Eu2Pd2Ge (Fdd2)

The starting structure is that of Ca2Pd2Ge (Fdd2), with Ca replaced by Eu.

Method
VASP relaxed the atoms and the lattice in PBE+U, with PBE PAW potentials (Ge_d, Pd, Eu), a 520 eV cutoff, Gaussian smearing of 0.1 eV, U = 6 eV on Eu f and 5×5×5 k-points along the computed cell's own vectors. The spins are collinear and spin–orbit coupling is left out, so no moment has an orbital part. An atom's moment is the part within a sphere round it, so the atoms' moments needn't add up to the cell's. In a test, a search of spin orders like the one below ended with antiparallel spins for three in four known antiferromagnets, and with parallel ones for seven in eight ferromagnets.

Computing times, on virtual CPUs of a shared server
Method | k-points | Work | Runs | Total CPU time
PBE+U (VASP) | 5×5×5 | 1 cell of 10 atoms, relaxed | 11 | 53 h
A total includes any relaxation, mostly from another method's geometry, and further runs for band edges, spin states, other properties or references, whose cells and meshes can differ.

The PBE+U formation energy is against the pure elements, each relaxed by the same method, and has no fitted corrections. In a test on known compounds, such values lay typically 0.05 eV per atom from measured enthalpies, and over 0.18 in one case of ten. It doesn't show whether the crystal is stable against other compounds.

Structure
The crystal is orthorhombic (Fdd2). Its 10-atom cell in JSON:
{"lattice_angstrom": [[0.0, 0.0, 5.8658], [-5.1369, 0.0, -2.9329], [0.0, -7.8874, -2.9329]], "species": ["Ge", "Ge", "Pd", "Pd", "Pd", "Pd", "Eu", "Eu", "Eu", "Eu"], "fractional": [[0.1095, 0.5, 0.5], [0.3595, 0.0, 0.0], [0.3084, 0.6767, 0.2478], [0.3839, 0.3233, 0.7522], [0.3817, 0.8233, 0.7478], [0.8105, 0.1767, 0.2522], [0.7299, 0.6676, 0.0947], [0.9675, 0.3324, 0.9053], [0.8122, 0.8324, 0.5947], [0.3852, 0.1676, 0.4053]]}

Spin moments in μB, in the same order of atoms:
PBE+U: −0.05 −0.05 −0.05 −0.05 −0.05 −0.05 6.75 6.75 6.75 6.75

Results
Property | Method and value
Net spin moment of the 10-atom cell | PBE+U gives 28.23 μB
Formation energy | PBE+U gives −0.733 eV/atom
Volume | PBE+U gives 23.77 Å³ per atom

In PBE+U the state given has parallel spins, and no gap or one of under 0.1 eV. Its spins started with sizes of 7 μB on Eu. The crystal was first relaxed from a start with parallel spins, and two other patterns of signs were then tried at that geometry. The first state is the one given. The nearest other had antiparallel spins that cancel, and lay 3 meV per atom of Eu above it. So small a difference leaves the true order open. The relaxation kept the symmetry of the atoms and their starting spins. Any distortions of under 0.02 Å were then averaged out.